Relaxed structures: CrB

Films of CrB with (110) faces were cut to different thicknesses. Each has the bulk's composition, and bare surfaces. The in-plane lattice was held at the bulk's, and all atoms relaxed.

The (110) surface of CrB (I41/amd), 4.1 Å film, relaxed in r2SCAN (VASP):
16
Lattice="4.1051 0 0 -2.0526 7.8021 0 0 0 16.0681" pbc="T T F"
B 1.019 1.272 6.737
B 0.007 2.629 6.737
B 2.046 5.173 6.737
B 1.033 6.53 6.737
Cr 3.064 0.78 7.146
Cr 2.067 3.121 7.146
Cr -0.015 4.681 7.146
Cr -1.011 7.022 7.146
Cr 1.011 0.78 8.923
Cr 0.015 3.121 8.923
Cr 2.038 4.681 8.923
Cr 1.041 7.022 8.923
B 3.072 1.272 9.331
B 2.06 2.629 9.331
B -0.007 5.173 9.331
B -1.019 6.53 9.331

The (110) surface of CrB (I41/amd), 4.1 Å film, relaxed in PBEsol (Quantum ESPRESSO):
16
Lattice="4.0917 0 0 -2.0458 7.768 0 0 0 16.0681" pbc="T T F"
B 1.017 1.259 6.746
B 0.006 2.625 6.746
B 2.04 5.143 6.746
B 1.029 6.509 6.746
Cr 3.057 0.79 7.15
Cr 2.057 3.094 7.149
Cr -0.012 4.674 7.149
Cr -1.011 6.978 7.15
Cr 1.011 0.79 8.919
Cr 0.012 3.094 8.918
Cr 2.034 4.674 8.918
Cr 1.035 6.978 8.919
B 3.062 1.259 9.323
B 2.052 2.625 9.322
B -0.006 5.143 9.322
B -1.017 6.509 9.323

The (110) surface of CrB (I41/amd), 5.1 Å film, relaxed in r2SCAN (VASP):
20
Lattice="4.1051 0 0 -2.0526 7.8021 0 0 0 17.0908" pbc="T T F"
B -0.003 2.489 6.475
B 2.056 5.314 6.475
Cr 2.067 3.163 6.658
Cr -0.014 4.639 6.658
B 1.036 1.39 7.318
B 1.016 6.412 7.318
Cr 3.098 0.828 7.607
Cr -1.046 6.975 7.607
B 2.053 2.382 8.545
Cr 0 3.144 8.545
Cr 2.053 4.659 8.545
B 0 5.42 8.545
Cr 1.007 0.828 9.484
Cr 1.046 6.975 9.484
B 3.069 1.39 9.773
B -1.016 6.412 9.773
Cr 2.038 3.163 10.433
Cr 0.014 4.639 10.433
B 0.003 2.489 10.616
B 2.049 5.314 10.616

The (110) surface of CrB (I41/amd), 5.1 Å film, relaxed in PBEsol (Quantum ESPRESSO):
20
Lattice="4.0917 0 0 -2.0458 7.768 0 0 0 17.0908" pbc="T T F"
B -0.007 2.48 6.48
B 2.053 5.288 6.48
Cr 2.059 3.143 6.661
Cr -0.013 4.625 6.661
B 1.032 1.378 7.329
B 1.014 6.39 7.329
Cr 3.087 0.83 7.605
Cr -1.041 6.938 7.605
B 2.046 2.384 8.545
Cr 0 3.12 8.545
Cr 2.046 4.648 8.545
B 0 5.384 8.545
Cr 1.005 0.83 9.486
Cr 1.041 6.938 9.486
B 3.06 1.378 9.762
B -1.014 6.39 9.762
Cr 2.033 3.143 10.43
Cr 0.013 4.625 10.43
B 0.007 2.48 10.611
B 2.038 5.288 10.611

The (110) surface of CrB (I41/amd), 6.1 Å film, relaxed in r2SCAN (VASP):
24
Lattice="4.1051 0 0 -2.0526 7.8021 0 0 0 18.1135" pbc="T T F"
B -0.018 2.51 6.5
B 2.071 5.292 6.5
Cr 2.06 3.165 6.677
Cr -0.007 4.637 6.677
B 1.033 1.375 7.245
B 1.019 6.427 7.245
Cr 3.078 0.819 7.568
Cr -1.025 6.983 7.568
B 2.025 2.423 8.566
Cr 0.011 3.138 8.603
Cr 2.041 4.664 8.603
B 0.027 5.379 8.566
Cr 1.015 0.763 9.511
B 3.106 1.478 9.547
B -1.053 6.324 9.547
Cr 1.037 7.039 9.511
Cr 2.054 3.082 10.545
Cr -0.001 4.72 10.545
B -0.007 2.526 10.869
B 2.06 5.276 10.869
Cr 3.071 0.736 11.437
Cr -1.019 7.066 11.437
B 1.044 1.391 11.613
B 1.008 6.411 11.613

The (110) surface of CrB (I41/amd), 6.1 Å film, relaxed in PBEsol (Quantum ESPRESSO):
24
Lattice="4.0917 0 0 -2.0458 7.768 0 0 0 18.1135" pbc="T T F"
B -0.018 2.502 6.506
B 2.063 5.266 6.506
Cr 2.052 3.145 6.682
Cr -0.007 4.623 6.682
B 1.032 1.365 7.254
B 1.014 6.403 7.254
Cr 3.069 0.821 7.574
Cr -1.024 6.947 7.574
B 2.022 2.422 8.569
Cr 0.012 3.115 8.603
Cr 2.034 4.653 8.603
B 0.024 5.346 8.569
Cr 1.011 0.769 9.511
B 3.093 1.462 9.544
B -1.047 6.306 9.544
Cr 1.035 6.999 9.511
Cr 2.045 3.063 10.54
Cr 0.001 4.705 10.54
B -0.009 2.519 10.86
B 2.054 5.249 10.86
Cr 3.062 0.739 11.432
Cr -1.016 7.029 11.432
B 1.041 1.382 11.607
B 1.005 6.386 11.607
